Relaxed structures: TiCuB

The crystal structure of TiCuB was changed from P-3m1 to Cmcm, R3m or R-3m. The composition was held, and the atoms and the lattice relaxed within each structure's symmetry.

TiCuB (P-3m1), relaxed in r2SCAN-L (VASP):
{"group": "P-3m1", "cell": {"a": 2.984, "c": 9.059}, "sites": [["B", "2d", "1/3", "2/3", 0.9987], ["Cu", "2d", "1/3", "2/3", 0.4004], ["Ti", "2c", 0, 0, 0.1747]]}

TiCuB (Cmcm), relaxed in PBEsol (VASP):
{"group": "Cmcm", "cell": {"a": 3.227, "b": 13.185, "c": 3.001}, "sites": [["B", "4c", 0, 0.4658, 0.75], ["Cu", "4c", 0, 0.2954, 0.75], ["Ti", "4c", 0, 0.0922, 0.75]]}

TiCuB (Cmcm), relaxed in r2SCAN-L (VASP):
{"group": "Cmcm", "cell": {"a": 3.265, "b": 13.302, "c": 3.01}, "sites": [["B", "4c", 0, 0.4663, 0.75], ["Cu", "4c", 0, 0.2953, 0.75], ["Ti", "4c", 0, 0.0917, 0.75]]}

TiCuB (R3m), relaxed in PBEsol (VASP):
{"group": "R3m", "cell": {"a": 2.968, "c": 26.85}, "sites": [["B", "3a", 0, 0, 0.2813], ["B", "3a", 0, 0, 0.6146], ["Cu", "3a", 0, 0, 0.4805], ["Cu", "3a", 0, 0, 0.748], ["Ti", "3a", 0, 0, 0.0061], ["Ti", "3a", 0, 0, 0.8896]]}

TiCuB (R3m), relaxed in r2SCAN-L (VASP):
{"group": "R3m", "cell": {"a": 2.981, "c": 27.204}, "sites": [["B", "3a", 0, 0, 0.3854], ["B", "3a", 0, 0, 0.7188], ["Cu", "3a", 0, 0, 0.2522], ["Cu", "3a", 0, 0, 0.5192], ["Ti", "3a", 0, 0, 0.1103], ["Ti", "3a", 0, 0, 0.994]]}

TiCuB (R-3m), relaxed in PBEsol (VASP):
{"group": "R-3m", "cell": {"a": 2.965, "c": 26.963}, "sites": [["B", "6c", 0, 0, 0.3337], ["Cu", "6c", 0, 0, 0.2], ["Ti", "6c", 0, 0, 0.0581]]}

TiCuB (R-3m), relaxed in r2SCAN-L (VASP):
{"group": "R-3m", "cell": {"a": 2.978, "c": 27.314}, "sites": [["B", "6c", 0, 0, 0.3339], ["Cu", "6c", 0, 0, 0.2003], ["Ti", "6c", 0, 0, 0.058]]}
